Relaxed structures: C10H8N2

In C10H8N2, every H atom was replaced by F, Cl or Br. Each began in the structure of C10H8N2, and the atoms and the lattice relaxed within its symmetry.

C10H8N2 (P21/c), relaxed in r2SCAN+D3(BJ) (our DFT code):
{"group": "P2_1/c", "cell": {"a": 3.866, "b": 9.193, "c": 11.428, "beta": 91.54}, "sites": [["C", "4e", 0.0734, 0.6013, 0.7957], ["C", "4e", 0.3519, 0.5346, 0.6035], ["C", "4e", 0.3699, 0.1105, 0.0691], ["C", "4e", 0.4584, 0.6969, 0.0745], ["C", "4e", 0.4809, 0.6485, 0.5357], ["H", "4e", 0.19, 0.6601, 0.0757], ["H", "4e", 0.2613, 0.1945, 0.1234], ["H", "4e", 0.4025, 0.126, 0.4842], ["H", "4e", 0.4349, 0.1837, 0.3368], ["N", "4e", 0.1998, 0.5681, 0.7078]]}

C10H8N2 (P21/c), relaxed in r2SCAN+rVV10+SOC (our DFT code):
{"group": "P2_1/c", "cell": {"a": 3.842, "b": 9.194, "c": 11.41, "beta": 92.02}, "sites": [["C", "4e", 0.075, 0.6017, 0.7958], ["C", "4e", 0.3526, 0.5346, 0.6035], ["C", "4e", 0.3705, 0.1106, 0.0692], ["C", "4e", 0.4585, 0.6968, 0.0746], ["C", "4e", 0.4809, 0.6486, 0.5356], ["H", "4e", 0.1879, 0.6604, 0.0763], ["H", "4e", 0.2621, 0.1947, 0.1236], ["H", "4e", 0.4044, 0.1257, 0.4845], ["H", "4e", 0.4305, 0.1836, 0.3366], ["N", "4e", 0.201, 0.5682, 0.7078]]}

C10H8N2 (P21/c), relaxed in LDA (CP2K):
{"group": "P2_1/c", "cell": {"a": 3.73, "b": 9.016, "c": 10.958, "beta": 90.78}, "sites": [["C", "4e", 0.0549, 0.6031, 0.8094], ["C", "4e", 0.3436, 0.5354, 0.6078], ["C", "4e", 0.3567, 0.1117, 0.0708], ["C", "4e", 0.4681, 0.6929, 0.0785], ["C", "4e", 0.4855, 0.6508, 0.538], ["H", "4e", 0.1913, 0.6498, 0.0742], ["H", "4e", 0.2336, 0.1992, 0.1258], ["H", "4e", 0.368, 0.1214, 0.48], ["H", "4e", 0.4404, 0.1807, 0.3261], ["N", "4e", 0.1856, 0.5698, 0.7162]]}

C10F8N2 (P21/c), relaxed in rVV10 (our DFT code):
{"group": "P2_1/c", "cell": {"a": 4.727, "b": 9.528, "c": 11.435, "beta": 94.64}, "sites": [["C", "4e", 0.0481, 0.0502, 0.7607], ["C", "4e", 0.3117, 0.5286, 0.5853], ["C", "4e", 0.3218, 0.7085, 0.0439], ["C", "4e", 0.4036, 0.1094, 0.0654], ["C", "4e", 0.4079, 0.641, 0.5187], ["F", "4e", 0.0441, 0.7005, 0.0679], ["F", "4e", 0.2969, 0.2105, 0.1304], ["F", "4e", 0.3557, 0.6212, 0.9532], ["F", "4e", 0.4817, 0.6593, 0.14], ["N", "4e", 0.1237, 0.5467, 0.6696]]}

C10F8N2 (P21/c), relaxed in r2SCAN+rVV10+SOC (our DFT code):
{"group": "P2_1/c", "cell": {"a": 4.554, "b": 9.549, "c": 11.75, "beta": 95.64}, "sites": [["C", "4e", 0.0293, 0.0619, 0.7617], ["C", "4e", 0.319, 0.5327, 0.5844], ["C", "4e", 0.3254, 0.709, 0.0391], ["C", "4e", 0.4087, 0.1056, 0.0683], ["C", "4e", 0.4105, 0.641, 0.5156], ["F", "4e", 0.0363, 0.6988, 0.0525], ["F", "4e", 0.3094, 0.201, 0.1361], ["F", "4e", 0.3812, 0.6225, 0.9555], ["F", "4e", 0.4742, 0.6644, 0.1366], ["N", "4e", 0.1375, 0.5556, 0.6682]]}

C10Br8N2 (P21/c), relaxed in rVV10 (our DFT code):
{"group": "P2_1/c", "cell": {"a": 6.024, "b": 10.602, "c": 12.66, "beta": 92.81}, "sites": [["Br", "4e", 0.0511, 0.0531, 0.8459], ["Br", "4e", 0.1997, 0.1579, 0.3564], ["Br", "4e", 0.221, 0.174, 0.608], ["Br", "4e", 0.3313, 0.6398, 0.036], ["C", "4e", 0.27, 0.7484, 0.2924], ["C", "4e", 0.324, 0.0333, 0.9286], ["C", "4e", 0.3773, 0.2271, 0.4798], ["C", "4e", 0.4084, 0.5914, 0.434], ["C", "4e", 0.4233, 0.1311, 0.9895], ["N", "4e", 0.3253, 0.6753, 0.3592]]}

C10Br8N2 (P21/c), relaxed in r2SCAN+rVV10+SOC (our DFT code):
{"group": "P2_1/c", "cell": {"a": 6.025, "b": 10.616, "c": 12.742, "beta": 92.5}, "sites": [["Br", "4e", 0.0577, 0.0523, 0.8487], ["Br", "4e", 0.2081, 0.162, 0.3583], ["Br", "4e", 0.2227, 0.1771, 0.6051], ["Br", "4e", 0.3332, 0.6415, 0.0332], ["C", "4e", 0.2684, 0.7441, 0.2948], ["C", "4e", 0.3259, 0.0334, 0.9294], ["C", "4e", 0.38, 0.2283, 0.48], ["C", "4e", 0.4087, 0.5908, 0.4353], ["C", "4e", 0.4254, 0.1303, 0.9892], ["N", "4e", 0.3263, 0.6737, 0.3616]]}

C10Br8N2 (P21/c), relaxed in LDA (CP2K):
{"group": "P2_1/c", "cell": {"a": 5.927, "b": 10.422, "c": 12.438, "beta": 93.87}, "sites": [["Br", "4e", 0.0483, 0.06, 0.8424], ["Br", "4e", 0.1902, 0.1531, 0.3623], ["Br", "4e", 0.236, 0.1736, 0.6152], ["Br", "4e", 0.3283, 0.6392, 0.0354], ["C", "4e", 0.2454, 0.7493, 0.2925], ["C", "4e", 0.3199, 0.0351, 0.9286], ["C", "4e", 0.3793, 0.2251, 0.4832], ["C", "4e", 0.4018, 0.5912, 0.4334], ["C", "4e", 0.4245, 0.1325, 0.9907], ["N", "4e", 0.3107, 0.6748, 0.359]]}
